Rh2CdIn (P4/mmm)

Rh2CdIn was built from Rh2ZnAl (P4/mmm) by replacing Al by In, then replacing Zn by Cd.

The geometry is from r2SCAN (our DFT code, 500 eV cutoff) under symmetry constraints. Single-point runs followed with RPA@r2SCAN (VASP). Values from the hybrid HSE06 (our DFT code) and PBEsol (our DFT code) follow a separate relaxation.

Computing times, on virtual CPUs of a shared AMD EPYC server
Method | k-points | One run
r2SCAN (our DFT code) | 13×13×7 | 36 s on 1 CPU
r2SCAN (VASP) | 13×13×7 | not given
PBEsol (our DFT code) | 13×13×7 | 27 s on 1 CPU
SCAN+rVV10 (VASP) | 13×13×7 | not given
r2SCAN+SOC (our DFT code) | 13×13×7 | 1.9 min on 2 CPUs
HSE03 (our DFT code) | 11×11×6 | 58 s on 6 CPUs
HSE06 (our DFT code) | 11×11×6 | 56 s on 6 CPUs
RPA@r2SCAN (VASP) | n/a | not given
One run is the wall time to compute the 4-atom cell from scratch, at fixed geometry with those k-points, plus any analysis of its bands, orbitals and charges, which differs between methods. The RPA's time for a cell covers about twenty starts of its program, on the primitive cell and several k-meshes, which count as one run.

The RPA's numerical error is about 5 meV per atom in a crystal with a clear gap and 15 in one without, or at times three times that, so it doesn't resolve smaller differences. HSE06 tends to make a metal's bands too wide and its moments too large, so a GGA is often nearer to measurement. The density of states is a broadened average over interpolated bands, and can be 20% or more from the value at the Fermi level itself.

The crystal is tetragonal (P4/mmm). Its primitive cell in extended XYZ format, in Å:
4
Lattice="0 -2.2564 2.2564 0 2.2564 2.2564 -6.4074 0 0" pbc="T T T"
In -3.204 0 2.256
Cd 0 0 2.256
Rh -1.647 0 0
Rh -4.76 0 0

Formation energy (eV/atom): r2SCAN gives −0.379, HSE06 gives −0.502, PBEsol gives −0.304, RPA@r2SCAN gives −0.381
Volume per atom (Å³): r2SCAN gives 16.31, HSE06 gives 16.27, PBEsol gives 16.03
Bulk modulus (GPa): HSE06 gives 159, PBEsol gives 169
Density of states at E_F (states/eV per atom): r2SCAN gives 0.35, HSE06 gives 0.30, PBEsol gives 0.35
Shear modulus (GPa): HSE06 gives 72, PBEsol gives 70
Debye temperature from elasticity (K): HSE06 gives 335, PBEsol gives 331
Highest phonon at Γ (cm⁻¹): r2SCAN gives 192, HSE06 gives 194, PBEsol gives 196

It has no band gap in r2SCAN, and the states at the Fermi level are mainly Rh d. It has none in HSE03 or HSE06 either.

At 0 K, r2SCAN finds no imaginary vibration at the zone centre.